Trigonal Hf5AlSiC3 from first principles

The starting structure is that of Ti5Al2C3 (R-3m), with Ti replaced by Hf and half of the Al replaced by Si in one ordered arrangement.

PBEsol: plane-wave DFT (Quantum ESPRESSO), gave the structure
SevenNet-0: machine-learned potential, relaxed for itself

Computing times, on virtual CPUs of a shared server
Method | k-points | One run
PBEsol (Quantum ESPRESSO) | 11×11×11 | 3.3 min on 16 CPUs
r2SCAN (VASP) | 11×11×11 | not given
SevenNet-0 | n/a | under 1 s on 1 CPU
One run is the wall time to compute the 10-atom cell from scratch, at fixed geometry with those k-points, plus any analysis of its bands, orbitals and charges, which differs between methods.

The density of states is a broadened average over interpolated bands, and can be 20% or more from the value at the Fermi level itself. The formation energy's elemental references include diamond-cubic C. The k-mesh alone can make changes of about 3% in the density of states, so its trend here is hardly resolved.

The crystal is trigonal (R3m). Its primitive cell in JSON:
{"lattice_angstrom": [[-1.6286, -2.8208, 0.0], [-3.2571, 0.0, 0.0], [1.6286, 0.9403, -16.402]], "species": ["C", "C", "C", "Al", "Si", "Hf", "Hf", "Hf", "Hf", "Hf"], "fractional": [[0.863, 0.863, 0.589], [0.1407, 0.1407, 0.422], [0.9972, 0.9972, 0.9917], [0.4028, 0.4028, 0.2083], [0.5962, 0.5962, 0.7885], [0.502, 0.502, 0.506], [0.7835, 0.7835, 0.3504], [0.6891, 0.6891, 0.0672], [0.3051, 0.3051, 0.9152], [0.2206, 0.2206, 0.6617]]}

Formation energy (eV/atom): PBEsol gives −0.861, SevenNet-0 gives −0.845
Volume per atom (Å³): PBEsol gives 15.07, SevenNet-0 gives 15.56
Bulk modulus (GPa): SevenNet-0 gives 160
Density of states at E_F (states/eV per atom): PBEsol gives 0.31

It has no band gap in PBEsol, and the states at the Fermi level are mainly Hf d.

At 0 K, SevenNet-0 finds it unstable, with imaginary vibration in a supercell of 40 atoms (down to 95i cm⁻¹).